Computed properties of KRbCu2C4 (P4/mmm)

KRbCu2C4 was modelled from RbCuC2 (P4/mmm) by making a 1 + 1 superlattice of Rb and K (001) planes.

VASP relaxed the cell in HSE06, with PBE PAW potentials (C, K_sv, Cu, Rb_sv), a 520 eV cutoff, Gaussian smearing of 0.02 eV, 25% exact exchange screened at 0.2 1/Å, and energies, forces and stresses corrected to twice the k-points along each axis by r2SCAN's change. A copy was also relaxed with r2SCAN (VASP).

Computing times, on virtual CPUs of a shared Intel Xeon server
Method | k-points | One run
HSE06 (VASP) | 4×4×2 | not given
r2SCAN (VASP) | 6×6×3 | not given
TPSS (Quantum ESPRESSO) | 6×6×3 | 10 min on 4 CPUs
TASK (GPAW) | 6×6×3 | not given
SOGGA11-X (VASP) | 4×4×2 | not given
One run is the wall time to compute the 8-atom cell from scratch, at fixed geometry with those k-points, plus any analysis of its bands, orbitals and charges, which differs between methods. Semilocal runs correct the energies, forces and stresses of HSE06 (VASP) for a coarse k-mesh, and a single run's time leaves them out.

The formation energy's elemental references include diamond-cubic C. The HSE06 k-mesh is coarse, which can put its gap about 0.05 eV off.

The crystal is tetragonal (P4/mmm). Its primitive cell in extended XYZ format, in Å:
8
Lattice="4.4493 0 0 0 4.4493 0 0 0 9.9103" pbc="T T T"
C 2.225 2.225 0.621
C 2.225 2.225 5.576
C 2.225 2.225 4.334
C 2.225 2.225 9.289
Cu 2.225 2.225 2.477
Cu 2.225 2.225 7.433
K 0 0 0
Rb 0 0 4.955

Method | Band gap (eV) | Formation energy (eV/atom) | Volume per atom (Å³)
HSE06 | 3.16 | 0.239 | 24.52
r2SCAN | 2.00 | 0.181 | 23.73

In HSE06 the gap is indirect; the valence edge is mainly Cu d and C p; the conduction edge is mainly Cu p and C p. SOGGA11-X typically makes a semiconductor's gap 1.6 eV too wide. The hybrid SOGGA11-X in the program VASP disagrees on the band gap, giving 4.87 eV. PBEsol+D3 in the program GPAW disagrees on the formation energy, giving 0.428 eV/atom.

At 0 K, PBEsol in the program VASP finds no imaginary vibration at the zone centre, though the machine-learned potential PET-MAD-S 1.6+D3(BJ) finds a vibration that is very soft or unstable. In HSE06 it is unstable against its elements.